Computed properties of PtNi9 (P-6m2)

The starting structure is that of Ni (P6_3/mmc), with 1/10 of the Ni replaced by Pt in one ordered arrangement.

Method
Structure relaxed by PBEsol in the program VASP.

Computing times, on virtual CPUs of a shared AMD EPYC server
Method | k-points | One run
PBEsol (VASP) | 15×15×2 | not given
r2SCAN (Quantum ESPRESSO) | 15×15×2 | 12 min on 16 CPUs
One run is the wall time to compute the 10-atom cell from scratch, at fixed geometry with those k-points, plus any analysis of its bands, orbitals and charges, which differs between methods.

The density of states is a broadened average over interpolated bands, and can be 20% or more from the value at the Fermi level itself. The spins were started parallel.

Structure
data_PtNi9
_symmetry_space_group_name_H-M 'P-6m2'
_symmetry_Int_Tables_number 187
_cell_length_a 2.522
_cell_length_b 2.522
_cell_length_c 20.136
_cell_angle_alpha 90
_cell_angle_beta 90
_cell_angle_gamma 120
loop_
_atom_site_label
_atom_site_fract_x
_atom_site_fract_y
_atom_site_fract_z
Ni1 0.6667 0.3333 0.0973
Ni2 0 0 0
Ni3 0 0 0.1948
Ni4 0.6667 0.3333 0.2923
Ni5 0 0 0.3895
Pt1 0.6667 0.3333 0.5

Properties
Formation energy (eV/atom): PBEsol gives 0.069
Spin moment per atom (μB): PBEsol gives 0.60
Volume per atom (Å³): PBEsol gives 11.09
Density of states at E_F (states/eV per atom): PBEsol gives 2.02

It has no band gap in PBEsol, and the states at the Fermi level are mainly Ni d.

Stability
In PBEsol it is unstable against its elements.